Ti13Cr8Al9 (R3m)

The starting structure is that of Ti13Co8Al9 (R3m), with Co replaced by Cr.

Method
VASP relaxed the atoms and the lattice in PBE, with PBE PAW potentials (Al, Ti_pv, Cr_pv), a 520 eV cutoff, Gaussian smearing of 0.1 eV and 4×4×4 k-points along the computed cell's own vectors. The spins are collinear and spin–orbit coupling is left out, so no moment has an orbital part. An atom's moment is the part within a sphere round it, so the atoms' moments needn't add up to the cell's. In a test, such moments on V to Ni lay typically 0.2 to 0.4 μB from measured ordered moments. In a test, a search of spin orders like the one below ended with antiparallel spins for three in four known antiferromagnets, and with parallel ones for seven in eight ferromagnets.

Computing times, on virtual CPUs of a shared Intel Xeon server
Method | k-points | Work | Runs | Total CPU time
PBE (VASP) | 4×4×4 | 1 cell of 30 atoms, relaxed | 7 | 26 h
A total includes any relaxation, mostly from another method's geometry, and further runs for band edges, spin states, other properties or references, whose cells and meshes can differ.

The PBE formation energy is against the pure elements, each relaxed by the same method, and has no fitted corrections. In a test on known compounds, such values lay typically 0.05 eV per atom from measured enthalpies, and over 0.18 in one case of ten. It doesn't show whether the crystal is stable against other compounds.

Structure
The crystal is trigonal (R3m). Its 30-atom cell in JSON:
{"lattice_angstrom": [[4.3664, 2.5209, 7.1049], [-4.3664, 2.5209, 7.1049], [0.0, -5.0418, 7.1049]], "species": ["Al", "Al", "Al", "Al", "Al", "Al", "Al", "Al", "Al", "Ti", "Ti", "Ti", "Ti", "Ti", "Ti", "Ti", "Ti", "Ti", "Ti", "Ti", "Ti", "Ti", "Cr", "Cr", "Cr", "Cr", "Cr", "Cr", "Cr", "Cr"], "fractional": [[0.1556, 0.1556, 0.1556], [0.5442, 0.1527, 0.1527], [0.1527, 0.1527, 0.5442], [0.1527, 0.5442, 0.1527], [0.6199, 0.6199, 0.6199], [0.1404, 0.6194, 0.6194], [0.6194, 0.6194, 0.1404], [0.6194, 0.1404, 0.6194], [0.8365, 0.8365, 0.8365], [0.2237, 0.7799, 0.2237], [0.2237, 0.2237, 0.7799], [0.7799, 0.2237, 0.2237], [0.78, 0.2147, 0.78], [0.78, 0.78, 0.2147], [0.2147, 0.78, 0.78], [0.3766, 0.3766, 0.3766], [0.867, 0.3796, 0.3796], [0.3796, 0.3796, 0.867], [0.3796, 0.867, 0.3796], [0.4648, 0.8438, 0.8438], [0.8438, 0.8438, 0.4648], [0.8438, 0.4648, 0.8438], [0.9995, 0.4979, 0.9995], [0.9995, 0.9995, 0.4979], [0.4979, 0.9995, 0.9995], [0.503, 0.9983, 0.503], [0.503, 0.503, 0.9983], [0.9983, 0.503, 0.503], [0.4987, 0.4987, 0.4987], [0.0021, 0.0021, 0.0021]]}

Spin moments in μB, in the same order of atoms:
PBE: −0.02 −0.02 −0.02 −0.02 −0.01 −0.01 −0.01 −0.01 0.00 −0.50 −0.50 −0.50 −0.48 −0.48 −0.48 0.04 −0.06 −0.06 −0.06 −0.02 −0.02 −0.02 2.26 2.26 2.26 2.11 2.11 2.11 2.37 3.02

Results
Property | Method and value
Net spin moment of the 30-atom cell | PBE gives 16.21 μB
Formation energy | PBE gives −0.124 eV/atom
Volume | PBE gives 15.64 Å³ per atom

In PBE the state given has antiparallel spins that don't cancel, and no gap or one of under 0.1 eV. Its spins started with sizes of 3 μB on Cr. The crystal was first relaxed from a start with parallel spins, and two other patterns of signs were then tried at that geometry. The first state is the one given. The nearest other had antiparallel spins that don't cancel, with a net moment of 0.29 μB for this cell, and lay 152 meV per atom of Cr above it. An order that wasn't tried may lie lower. The relaxation kept the symmetry of the atoms and their starting spins. Any distortions of under 0.02 Å were then averaged out.